Computed properties of ZnInAlS4 (I-4)

ZnInAlS4 was derived from ZnGaAlS4 (I-4) by replacing Ga by In.

Method
Structure relaxed by LDA in the program GPAW. Also run on that structure: the hybrid HSE06@PBE (GPAW) and PBE (Quantum ESPRESSO). Relaxed separately: the machine-learned potential PET-MAD-S 1.6+D3(BJ).

Computing times, on virtual CPUs of a shared server
Method | k-points | One run
LDA (GPAW) | 7×7×7 | 2.7 min on 2 CPUs
PBE (Quantum ESPRESSO) | 7×7×7 | not given
HSE06@PBE (GPAW) | 4×4×4 | 2.4 min on 4 CPUs
PET-MAD-S 1.6+D3(BJ) | n/a | under 1 s on 1 CPU
One run is the wall time to compute the 7-atom cell from scratch, at fixed geometry with those k-points, plus any analysis of its bands, orbitals and charges, which differs between methods.

The formation energy's elemental references include the S8 molecule.

Structure
The crystal is tetragonal (I-4). Its primitive cell in POSCAR format:
ZnInAlS4
1.0
-2.601 2.601 5.4009
2.601 -2.601 5.4009
2.601 2.601 -5.4009
Al S Zn In
1 4 1 1
Direct
0.5 0.5 0
0.6476 0.5963 0.4912
0.105 0.1563 0.5088
0.8437 0.3524 0.9487
0.4037 0.895 0.0513
0 0 0
0.25 0.75 0.5

Al has 4 S at 2.26 Å; Zn has 4 S at 2.31 Å; In has 4 S at 2.44 Å.

Properties
Property | Method and value
Band gap (eV) | LDA gives 2.16, HSE06@PBE gives 3.40, PBE gives 2.38
Formation energy (eV/atom) | LDA gives −0.925, PET-MAD-S 1.6+D3(BJ) gives −1.085
Volume per atom (Å³) | LDA gives 20.88, PET-MAD-S 1.6+D3(BJ) gives 21.92
Bulk modulus (GPa) | PET-MAD-S 1.6+D3(BJ) gives 48
Harmonic-mean electron mass (m_e) | LDA gives 0.226

In LDA the gap is direct; the valence edge is mainly S p; the conduction edge is mainly S s, S p and In s.

Stability
At 0 K, PET-MAD-S 1.6+D3(BJ) finds no imaginary vibration in a supercell of 56 atoms.